Ag2FeCuBi2O8 (P-4)

Ag2FeCuBi2O8 was derived from AgCuAsO4 (I-4) by replacing 50% of the Cu by Fe in an ordered pattern, then replacing As by Bi.

The geometry is from PBEsol (our DFT code, 420 eV cutoff) under symmetry constraints. Values from the machine-learned potential PET-OMat-S and r2SCAN (our DFT code) follow a separate relaxation.

Computing times, on virtual CPUs of a shared AMD EPYC server
Method | k-points | One run
PBEsol (our DFT code) | 5×5×5 | 1.7 min on 1 CPU
OFR2 (VASP) | 5×5×5 | not given
r2SCAN (our DFT code) | 5×5×5 | 86 s on 1 CPU
HSE06 (VASP) | 3×3×3 | not given
PET-OMat-S | n/a | under 1 s on 1 CPU
One run is the wall time to compute the 14-atom cell from scratch, at fixed geometry with those k-points, plus any analysis of its bands, orbitals and charges, which differs between methods.

A machine-learned potential finds that this structure, once disturbed, distorts and gains at least 69 meV per atom. PBEsol often misses the gap of magnetic compounds like this one. The density of states is a broadened average over interpolated bands, and can be 20% or more from the value at the Fermi level itself. Bulk Ag2FeCuBi2O8 was computed with parallel spins. At its relaxed geometry under PBEsol, the lower of two antiparallel starts ends about 20 meV per magnetic atom higher, and no other order was tried.

The crystal is tetragonal (P-4). Its primitive cell in POSCAR format:
Ag2FeCuBi2O8
1.0
0 5.5866 0
5.5866 0 0
0 0 -6.5257
O Fe Cu Bi Ag
8 1 1 2 2
Direct
0.2377 0.8142 0.414
0.7184 0.2538 0.9506
0.2538 0.2816 0.0494
0.8142 0.7623 0.586
0.2816 0.7462 0.9506
0.7623 0.1858 0.414
0.1858 0.2377 0.586
0.7462 0.7184 0.0494
0 0 0.5
0.5 0.5 0
0 0.5 0.806
0.5 0 0.194
0 0 0
0.5 0.5 0.5

Property | PBEsol | PET-OMat-S | r2SCAN
Formation energy (eV/atom) | −0.611 | n/a | −0.674
Spin moment per atom (μB) | 0.23 | n/a | 0.25
Volume per atom (Å³) | 14.55 | 16.20 | 14.96
Density of states within 0.4 eV of E_F (states/eV per atom) | 0.39 | n/a | 0.30

It has no band gap in PBEsol. PBEsol in the program GPAW has no result, as it didn't converge within the allowed steps. The hybrid HSE06 in our DFT code has no result, as its relaxation didn't settle in 14 steps.

At 0 K, PBEsol finds it unstable against strain.